Relaxed structures: Zr2TaNbN4

In Zr2TaNbN4, one Nb atom in 4 was replaced by Ti, Hf or Pb. All runs used one cell of 32 atoms, in which the atoms and the lattice relaxed.

Ti substituting for Nb in Zr2TaNbN4 (Pmm2), 1 in 4, relaxed in r2SCAN (VASP):
{"group": "Fmm2", "cell": {"a": 11.009, "b": 12.265, "c": 10.658}, "sites": [["N", "8d", 0.126, 0, 0.619], ["N", "8d", 0.1275, 0, 0.1192], ["N", "16e", 0.123, 0.1248, 0.3809], ["N", "16e", 0.1247, 0.1245, 0.8808], ["N", "16e", 0.1271, 0.2497, 0.1193], ["Nb", "4a", 0, 0, 0.9589], ["Nb", "8c", 0, 0.2499, 0.9581], ["Ta", "16e", 0.2486, 0.125, 0.5402], ["Ti", "4a", 0, 0, 0.4593], ["Zr", "8b", 0.25, 0.25, 0.2936], ["Zr", "8c", 0, 0.1245, 0.7072], ["Zr", "8c", 0, 0.1255, 0.2079], ["Zr", "8d", 0.2486, 0, 0.2934]]}

Ti substituting for Nb in Zr2TaNbN4 (Pmm2), 1 in 4, relaxed in PBEsol (VASP):
{"group": "Fmm2", "cell": {"a": 10.902, "b": 12.196, "c": 10.598}, "sites": [["N", "8d", 0.1261, 0, 0.6187], ["N", "8d", 0.1274, 0, 0.1191], ["N", "16e", 0.1228, 0.1248, 0.3811], ["N", "16e", 0.1243, 0.1246, 0.8809], ["N", "16e", 0.127, 0.2497, 0.1192], ["Nb", "4a", 0, 0, 0.9589], ["Nb", "8c", 0, 0.25, 0.4583], ["Ta", "16e", 0.2487, 0.1249, 0.5403], ["Ti", "4a", 0, 0, 0.4592], ["Zr", "8b", 0.25, 0.25, 0.2933], ["Zr", "8c", 0, 0.1245, 0.7071], ["Zr", "8c", 0, 0.1253, 0.2082], ["Zr", "8d", 0.2487, 0, 0.2932]]}

Hf substituting for Nb in Zr2TaNbN4 (Pmm2), 1 in 4, relaxed in r2SCAN (VASP):
{"group": "Fmm2", "cell": {"a": 11.041, "b": 12.309, "c": 10.698}, "sites": [["Hf", "4a", 0, 0, 0.4591], ["N", "8d", 0.127, 0, 0.621], ["N", "8d", 0.1277, 0, 0.1186], ["N", "16e", 0.1242, 0.1261, 0.3799], ["N", "16e", 0.125, 0.1241, 0.8811], ["N", "16e", 0.1274, 0.2497, 0.1194], ["Nb", "4a", 0, 0, 0.9589], ["Nb", "8c", 0, 0.2478, 0.9583], ["Ta", "16e", 0.2494, 0.1258, 0.5404], ["Zr", "8b", 0.25, 0.25, 0.294], ["Zr", "8c", 0, 0.1256, 0.7093], ["Zr", "8c", 0, 0.126, 0.2058], ["Zr", "8d", 0.2492, 0, 0.2923]]}

Hf substituting for Nb in Zr2TaNbN4 (Pmm2), 1 in 4, relaxed in PBEsol (VASP):
{"group": "Fmm2", "cell": {"a": 10.937, "b": 12.241, "c": 10.638}, "sites": [["Hf", "4a", 0, 0, 0.4591], ["N", "8d", 0.1274, 0, 0.1185], ["N", "8d", 0.1275, 0, 0.6213], ["N", "16e", 0.1243, 0.1265, 0.3799], ["N", "16e", 0.1245, 0.1242, 0.8812], ["N", "16e", 0.1273, 0.2498, 0.1192], ["Nb", "4a", 0, 0, 0.959], ["Nb", "8c", 0, 0.2481, 0.9585], ["Ta", "16e", 0.2496, 0.1254, 0.5405], ["Zr", "8b", 0.25, 0.25, 0.2933], ["Zr", "8c", 0, 0.1255, 0.7091], ["Zr", "8c", 0, 0.1259, 0.2062], ["Zr", "8d", 0.2492, 0, 0.2925]]}

Pb substituting for Nb in Zr2TaNbN4 (Pmm2), 1 in 4, relaxed in r2SCAN (VASP):
{"group": "Fmm2", "cell": {"a": 11.14, "b": 12.457, "c": 10.744}, "sites": [["N", "8d", 0.1257, 0, 0.1215], ["N", "8d", 0.1381, 0, 0.6358], ["N", "16e", 0.1245, 0.1234, 0.8812], ["N", "16e", 0.1265, 0.2492, 0.6163], ["N", "16e", 0.1314, 0.1388, 0.3753], ["Nb", "4a", 0, 0, 0.9599], ["Nb", "8c", 0, 0.2448, 0.9559], ["Pb", "4a", 0, 0, 0.456], ["Ta", "16e", 0.249, 0.1245, 0.0408], ["Zr", "8b", 0.25, 0.25, 0.2894], ["Zr", "8c", 0, 0.1225, 0.7089], ["Zr", "8c", 0, 0.1285, 0.2057], ["Zr", "8d", 0.2454, 0, 0.2975]]}

Pb substituting for Nb in Zr2TaNbN4 (Pmm2), 1 in 4, relaxed in PBEsol (VASP):
{"group": "Fmm2", "cell": {"a": 11.029, "b": 12.39, "c": 10.678}, "sites": [["N", "8d", 0.1255, 0, 0.121], ["N", "8d", 0.1385, 0, 0.635], ["N", "16e", 0.1243, 0.1234, 0.881], ["N", "16e", 0.1265, 0.2492, 0.6164], ["N", "16e", 0.131, 0.1388, 0.3758], ["Nb", "4a", 0, 0, 0.9596], ["Nb", "8c", 0, 0.2454, 0.9563], ["Pb", "4a", 0, 0, 0.4566], ["Ta", "16e", 0.2487, 0.1248, 0.041], ["Zr", "8b", 0.25, 0.25, 0.289], ["Zr", "8c", 0, 0.1228, 0.7082], ["Zr", "8c", 0, 0.128, 0.2064], ["Zr", "8d", 0.2451, 0, 0.2974]]}
